Crystal record: V6Mn2Fe9B5 (Cm)

The starting structure is that of Mo6Fe11C5 (C2/m), with Mo replaced by V, the Fe on one of its sites replaced by Mn, and C replaced by B.

VASP relaxed the atoms and the lattice in PBE, with PBE PAW potentials (B, V_pv, Mn_pv, Fe_pv), a 520 eV cutoff, Gaussian smearing of 0.1 eV and 5×5×5 k-points along the computed cell's own vectors. The spins are collinear and spin–orbit coupling is left out, so no moment has an orbital part. An atom's moment is the part within a sphere round it, so the atoms' moments needn't add up to the cell's. In a test, such moments on V to Ni lay typically 0.2 to 0.4 μB from measured ordered moments. In a test, a search of spin orders like the one below ended with antiparallel spins for three in four known antiferromagnets, and with parallel ones for seven in eight ferromagnets.

Computing times, on virtual CPUs of a shared server
Method | k-points | Work | Runs | Total CPU time
PBE (VASP) | 5×5×5 | 1 cell of 22 atoms, relaxed | 8 | 19 h
A total includes any relaxation, mostly from another method's geometry, and further runs for band edges, spin states, other properties or references, whose cells and meshes can differ.

The relaxed crystal lies within 0.1 Å of the higher symmetry C2/m. In a test of crystals so near a higher symmetry, about one in twenty had stopped over 1 meV per atom short of its minimum. The PBE formation energy is against the pure elements, each relaxed by the same method, and has no fitted corrections. In a test on known compounds, such values lay typically 0.05 eV per atom from measured enthalpies, and over 0.18 in one case of ten. It doesn't show whether the crystal is stable against other compounds.

The crystal is monoclinic, Cm (No. 8), with a = 10.753 Å, b = 7.514 Å, c = 6.501 Å, β = 120.3°. These and the sites are of the conventional cell, and the computed one has 22 atoms.

Element | Site | Position | Spin moment in PBE (μB)
B | 4b | 0.2058, 0.2530, 0.6940 | −0.01
B | 4b | 0.2922, 0.2431, 0.3054 | −0.04
B | 2a | 0.0002, 0, 0.0008 | 0.01
V | 4b | 0.1135, 0.2005, 0.9458 | −0.13
V | 4b | 0.3851, 0.3004, 0.0535 | −0.22
V | 2a | 0.6105, 0, 0.7189 | −0.18
V | 2a | 0.3888, 0, 0.2765 | −0.19
Mn | 2a | 0.1520, 0, 0.3442 | 1.82
Mn | 2a | 0.8497, 0, 0.6545 | −2.09
Fe | 4b | 0.3696, 0.1649, 0.6448 | 0.64
Fe | 2a | 0.7592, 0, 0.1996 | 0.89
Fe | 4b | 0.1320, 0.3392, 0.3588 | 0.55
Fe | 4b | 0.4991, 0.3430, 0.4966 | 0.88
Fe | 2a | 0.2445, 0, 0.8091 | 0.41
Fe | 2a | 0.5005, 0, 0.9986 | 1.31

Property | Method and value
Net spin moment of the 22-atom cell | PBE gives 5.11 μB
Formation energy | PBE gives −0.251 eV/atom
Volume | PBE gives 10.31 Å³ per atom

In PBE the state given has antiparallel spins that don't cancel, and no gap or one of under 0.1 eV. Its spins started with sizes of 4 μB on Mn and 3 μB on Fe. The crystal was first relaxed from a start with parallel spins, and two other patterns of signs were then tried at that geometry. The lower lay 4 meV per atom of Fe or Mn below the first state, so it was relaxed in its turn and is the one given. The first had antiparallel spins that don't cancel, with a net moment of 9.07 μB for this cell. So small a difference leaves the true order open. The relaxation kept the symmetry of the atoms and their starting spins. Any distortions of under 0.02 Å were then averaged out. The crystal started in the space group C2/m and ended in Cm. That change may belong to this one state at 0 K, and need not be seen in a sample.